Crystal record: Zn3Ga3Si2TaO14 (P321)

Zn3Ga3Si2TaO14 was derived from Ca3Al3Si2TaO14 (P321) by replacing Ca by Zn, then replacing Al by Ga.

Method
VASP relaxed the cell in HSE06, with PBE PAW potentials (O, Si, Zn, Ga_d, Ta_pv), a 520 eV cutoff, Gaussian smearing of 0.02 eV, 25% exact exchange screened at 0.2 1/Å, and energies, forces and stresses corrected to twice the k-points along each axis by r2SCAN's change. A copy was also relaxed with r2SCAN (VASP) and the machine-learned potential MACE-MPA-0.

Computing times, on virtual CPUs of a shared Intel Xeon server
Method | k-points | One run
HSE06 (VASP) | 2×2×3 | 16 min on 16 CPUs
r2SCAN (VASP) | 4×4×5 | 3.5 min on 8 CPUs
r2SCAN+rVV10 (VASP) | 4×4×5 | 8.7 min on 6 CPUs
PBE0 (VASP) | 2×2×3 | 5.8 min on 16 CPUs
HSE06+BSE (VASP) | 4×4×5 | 31 min on 16 CPUs
MACE-MPA-0 | n/a | under 1 s on 1 CPU
One run is the wall time to compute the 23-atom cell from scratch, at fixed geometry with those k-points, plus any analysis of its bands, orbitals and charges, which differs between methods. Semilocal runs correct the energies, forces and stresses of HSE06 (VASP) for a coarse k-mesh, and a single run's time leaves them out. The time of a method with +BSE in its name includes its semilocal bands and screening, but not the run whose gap it borrows.

A machine-learned potential finds that this structure, once disturbed, distorts and gains at least 39 meV per atom. The HSE06 k-mesh is coarse, which can put its gap about 0.05 eV off.

Structure
Trigonal, P321 (No. 150), with a = 7.864 Å, c = 4.794 Å
O 2d (1/3, 2/3, 0.256), 6g (0.1540, 0.2323, 0.240), 6g (0.4911, 0.1301, 0.274)
Ga 3f (0, 0.2694, 1/2)
Si 2d (2/3, 1/3, 0.415)
Zn 3e (0, 0.5852, 0)
Ta 1a (0, 0, 0)

Ta has 6 O at 1.98 Å; Zn has 4 O at 2.02 to 2.16 Å; Ga has 4 O at 1.86 Å.

Properties
Property | Method and value
Band gap (eV) | HSE06 gives 4.44, r2SCAN gives 3.33
Formation energy (eV/atom) | HSE06 gives −2.179, r2SCAN gives −2.287, MACE-MPA-0 gives −2.193
Volume per atom (Å³) | HSE06 gives 11.16, r2SCAN gives 11.09, MACE-MPA-0 gives 11.56
Harmonic-mean electron mass (m_e) | r2SCAN gives 0.347

In HSE06 the gap is indirect; the conduction edge is mainly O s, Zn s and Ga s. Excitons were added by the Bethe-Salpeter equation (HSE06+BSE, in VASP), on r2SCAN bands moved rigidly to the gap of HSE06. The equation's k-mesh and limited bands can put its refractive index 5% off, or 10% near the absorption edge. HSE06's gap is often 1 to 3 eV too narrow in a wide-gap crystal, and about 1 eV in a thin film, which puts the excitons too low by as much, and an index up to 15% too high. In HSE06+BSE, the mean refractive index at 589 nm is 1.95.

Stability
At 0 K, MACE-MPA-0 finds it unstable, with imaginary vibration at the zone centre (down to 106i cm⁻¹).